Magnetic moments of La7Fe2Pb (P4/mbm)

The starting structure is that of La7Ni2Zn (P4/mbm), with Ni replaced by Fe, and Zn replaced by Pb.

VASP relaxed the atoms and the lattice in PBE, with PBE PAW potentials (Fe_pv, La, Pb_d), a 520 eV cutoff, Gaussian smearing of 0.1 eV and 2×2×7 k-points along the computed cell's own vectors. The spins are collinear and spin–orbit coupling is left out, so no moment has an orbital part. An atom's moment is the part within a sphere round it, so the atoms' moments needn't add up to the cell's.

Computing times, on virtual CPUs of a shared server
Method | k-points | Work | Runs | Total CPU time
PBE (VASP) | 2×2×7 | 1 cell of 20 atoms, relaxed | 5 | 15 h
A total includes any relaxation, mostly from another method's geometry, and further runs for band edges, spin states, other properties or references, whose cells and meshes can differ.

A machine-learned potential finds that the relaxed structure, once disturbed, distorts and gains about 21 meV per atom or more. The PBE formation energy is against the pure elements, each relaxed by the same method, and has no fitted corrections. In a test on known compounds, such values lay typically 0.05 eV per atom from measured enthalpies, and over 0.18 in one case of ten. It doesn't show whether the crystal is stable against other compounds.

The crystal is tetragonal (P4/mbm). Its 20-atom cell in POSCAR format:
La7Fe2Pb
1.0
12.4748 0 0
0 12.4748 0
0 0 3.8904
Fe La Pb
4 14 2
Direct
0.133 0.633 0
0.867 0.367 0
0.367 0.133 0
0.633 0.867 0
0 0.5 0.5
0.5 0 0.5
0.3203 0.8203 0
0.6797 0.1797 0
0.1797 0.3203 0
0.8203 0.6797 0
0.5684 0.7224 0.5
0.4316 0.2776 0.5
0.9316 0.2224 0.5
0.0684 0.7776 0.5
0.7224 0.4316 0.5
0.2776 0.5684 0.5
0.2224 0.0684 0.5
0.7776 0.9316 0.5
0.5 0.5 0
0 0 0

Spin moments in μB, in the same order of atoms:
PBE: 0.00 0.00 0.00 0.00 0.00 0.00 0.00 0.00 0.00 0.00 0.00 0.00 0.00 0.00 0.00 0.00 0.00 0.00 0.00 0.00

Property | Method and value
Net spin moment of the 20-atom cell | PBE gives 0.01 μB
Formation energy | PBE gives −0.057 eV/atom
Volume | PBE gives 30.27 Å³ per atom

In PBE the state given has no atom with a moment of 0.1 μB or more, and no gap or one of under 0.1 eV. Its spins started with sizes of 3 μB on Fe. The crystal was first relaxed from a start with parallel spins, and two other patterns of signs were then tried at that geometry. Both ended with much the same moments as the first. An order that wasn't tried may lie lower. The relaxation kept the symmetry of the atoms and their starting spins. Any distortions of under 0.02 Å were then averaged out.